Tetragonal Sc4Zr2ZnGaC2 from first principles

This crystal was derived from Sc2TiGaC (P4/mmm) by replacing Ti by Zr, then replacing 50% of the Ga by Zn in an ordered pattern.

Structure relaxed by r2SCAN in our DFT code. Relaxed separately: the hybrid HSE06 (our DFT code) and PBEsol (our DFT code).

Computing times, on virtual CPUs of a shared AMD EPYC server
Method | k-points | One run
r2SCAN (our DFT code) | 7×7×7 | 57 s on 1 CPU
PBEsol (our DFT code) | 7×7×7 | 32 s on 1 CPU
r2SCAN+SOC (our DFT code) | 7×7×7 | 54 s on 2 CPUs
r2SCAN-L (VASP) | 7×7×7 | not given
HSE06 (our DFT code) | 7×7×7 | 43 s on 8 CPUs
HSE03 (our DFT code) | 7×7×7 | 38 s on 8 CPUs
One run is the wall time to compute the 10-atom cell from scratch, at fixed geometry with those k-points, plus any analysis of its bands, orbitals and charges, which differs between methods.

The formation energy's elemental references include diamond-cubic C. HSE06 tends to make a metal's bands too wide and its moments too large, so a GGA is often nearer to measurement. The density of states is a broadened average over interpolated bands, and can be 20% or more from the value at the Fermi level itself.

Property | Method and value
Formation energy (eV/atom) | r2SCAN gives −0.689, HSE06 gives −0.680, PBEsol gives −0.592
Volume per atom (Å³) | r2SCAN gives 17.94, HSE06 gives 17.91, PBEsol gives 17.50
Bulk modulus (GPa) | HSE06 gives 119, PBEsol gives 118
Density of states within 0.4 eV of E_F (states/eV per atom) | r2SCAN gives 0.34, HSE06 gives 0.26, PBEsol gives 0.44
Shear modulus (GPa) | HSE06 gives 100, PBEsol gives 93
Debye temperature from elasticity (K) | HSE06 gives 570, PBEsol gives 549

It has no band gap in r2SCAN, and the states at the Fermi level are mainly Sc d and Zr d. It has none in HSE06 or HSE03 either.

At 0 K, r2SCAN finds no imaginary vibration at the zone centre, though the machine-learned potential PET-MAD-S 1.6 finds it unstable, with imaginary vibration in a supercell of 80 atoms (down to 36i cm⁻¹).

The crystal is tetragonal, I4/mmm (No. 139), with a = 6.291 Å, c = 9.068 Å. Its sites are C 4d (0, 1/2, 1/4); Sc 8f (1/4, 1/4, 1/4); Zr 4c (0, 1/2, 0); Zn 2a (0, 0, 0); Ga 2b (0, 0, 1/2).